Relaxed structures: Sn2PtS6

In Sn2PtS6, a fraction x of the S atoms was replaced by Se. Every composition used one cell of 9 atoms with 6 of these sites, and the atoms and the lattice relaxed.

Sn2PtSe2S4 (Cm), relaxed in HSE06+D3 (VASP):
{"group": "Cm", "cell": {"a": 13.664, "b": 3.657, "c": 8.641, "beta": 105.75}, "sites": [["Pt", "2a", 0.0004, 0, 0.4962], ["S", "2a", 0.0203, 0.5, 0.3286], ["S", "2a", 0.3226, 0.5, 0.3716], ["S", "2a", 0.3567, 0.5, 0.9744], ["S", "2a", 0.4801, 0, 0.6641], ["Se", "2a", 0.1329, 0, 0.0387], ["Se", "2a", 0.1875, 0, 0.6225], ["Sn", "2a", 0.1662, 0.5, 0.8327], ["Sn", "2a", 0.3333, 0, 0.1712]]}

Sn2PtSe2S4 (Cm), relaxed in rev-vdW-DF2 (VASP):
{"group": "Cm", "cell": {"a": 13.21, "b": 3.707, "c": 8.517, "beta": 102.42}, "sites": [["Pt", "2a", 0.5, 0.5, 0.4967], ["S", "2a", 0.0273, 0.5, 0.327], ["S", "2a", 0.3187, 0.5, 0.3733], ["S", "2a", 0.3618, 0.5, 0.9635], ["S", "2a", 0.4729, 0, 0.6676], ["Se", "2a", 0.128, 0, 0.0499], ["Se", "2a", 0.1917, 0, 0.6192], ["Sn", "2a", 0.1636, 0.5, 0.8345], ["Sn", "2a", 0.336, 0, 0.1682]]}

Sn2PtSe2S4 (Cm), relaxed in r2SCAN+D3(BJ) (VASP):
{"group": "Cm", "cell": {"a": 13.427, "b": 3.674, "c": 8.561, "beta": 104.19}, "sites": [["Pt", "2a", 0.0002, 0, 0.4965], ["S", "2a", 0.0237, 0.5, 0.327], ["S", "2a", 0.3203, 0.5, 0.3717], ["S", "2a", 0.3589, 0.5, 0.9691], ["S", "2a", 0.4766, 0, 0.6669], ["Se", "2a", 0.131, 0, 0.0438], ["Se", "2a", 0.1897, 0, 0.6217], ["Sn", "2a", 0.1649, 0.5, 0.8337], ["Sn", "2a", 0.3347, 0, 0.1696]]}

Sn2PtSe4S2 (C2/m), relaxed in rev-vdW-DF2 (VASP):
{"group": "C2/m", "cell": {"a": 13.473, "b": 3.76, "c": 8.592, "beta": 102.15}, "sites": [["Pt", "2c", 0, 0, 0.5], ["S", "4i", 0.025, 0.5, 0.3316], ["Se", "4i", 0.1313, 0, 0.0487], ["Se", "4i", 0.1881, 0, 0.6198], ["Sn", "4i", 0.1619, 0.5, 0.8337]]}

Sn2PtSe4S2 (C2/m), relaxed in r2SCAN+D3(BJ) (VASP):
{"group": "C2/m", "cell": {"a": 13.76, "b": 3.723, "c": 8.649, "beta": 104.28}, "sites": [["Pt", "2c", 0, 0, 0.5], ["S", "4i", 0.0205, 0.5, 0.3317], ["Se", "4i", 0.1348, 0, 0.0409], ["Se", "4i", 0.1856, 0, 0.621], ["Sn", "4i", 0.1641, 0.5, 0.8317]]}

Sn2PtSe5S (Cm), relaxed in HSE06+D3 (VASP):
{"group": "Cm", "cell": {"a": 13.928, "b": 3.742, "c": 8.783, "beta": 105.25}, "sites": [["Pt", "2a", 0.4985, 0.5, 0.4974], ["S", "2a", 0.0182, 0.5, 0.333], ["Se", "2a", 0.1399, 0, 0.0366], ["Se", "2a", 0.182, 0, 0.6215], ["Se", "2a", 0.3156, 0.5, 0.3737], ["Se", "2a", 0.3657, 0.5, 0.9643], ["Se", "2a", 0.4748, 0, 0.6723], ["Sn", "2a", 0.1683, 0.5, 0.8321], ["Sn", "2a", 0.3369, 0, 0.1691]]}

Sn2PtSe5S (Cm), relaxed in rev-vdW-DF2 (VASP):
{"group": "Cm", "cell": {"a": 13.371, "b": 3.805, "c": 8.649, "beta": 101.35}, "sites": [["Pt", "2a", 0.4985, 0.5, 0.4971], ["S", "2a", 0.0266, 0.5, 0.3307], ["Se", "2a", 0.1344, 0, 0.0496], ["Se", "2a", 0.1866, 0, 0.6192], ["Se", "2a", 0.3108, 0.5, 0.3753], ["Se", "2a", 0.3718, 0.5, 0.9516], ["Se", "2a", 0.4659, 0, 0.6747], ["Sn", "2a", 0.1647, 0.5, 0.8354], ["Sn", "2a", 0.3407, 0, 0.1664]]}

Sn2PtSe6 (C2/m), relaxed in HSE06+D3 (VASP):
{"group": "C2/m", "cell": {"a": 13.873, "b": 3.777, "c": 8.838, "beta": 104.73}, "sites": [["Pt", "2c", 0, 0, 0.5], ["Se", "4i", 0.0267, 0.5, 0.3274], ["Se", "4i", 0.1376, 0, 0.0374], ["Se", "4i", 0.1827, 0, 0.6269], ["Sn", "4i", 0.1656, 0.5, 0.8331]]}

Sn2PtSe6 (C2/m), relaxed in rev-vdW-DF2 (VASP):
{"group": "C2/m", "cell": {"a": 13.3, "b": 3.85, "c": 8.699, "beta": 100.58}, "sites": [["Pt", "2c", 0, 0, 0.5], ["Se", "4i", 0.0354, 0.5, 0.3245], ["Se", "4i", 0.1314, 0, 0.0494], ["Se", "4i", 0.1874, 0, 0.6234], ["Sn", "4i", 0.1624, 0.5, 0.8353]]}

Sn2PtSe6 (C2/m), relaxed in r2SCAN+D3(BJ) (VASP):
{"group": "C2/m", "cell": {"a": 13.67, "b": 3.795, "c": 8.789, "beta": 103.42}, "sites": [["Pt", "2c", 0, 0, 0.5], ["Se", "4i", 0.0299, 0.5, 0.3258], ["Se", "4i", 0.1357, 0, 0.0415], ["Se", "4i", 0.1847, 0, 0.6266], ["Sn", "4i", 0.1643, 0.5, 0.8341]]}
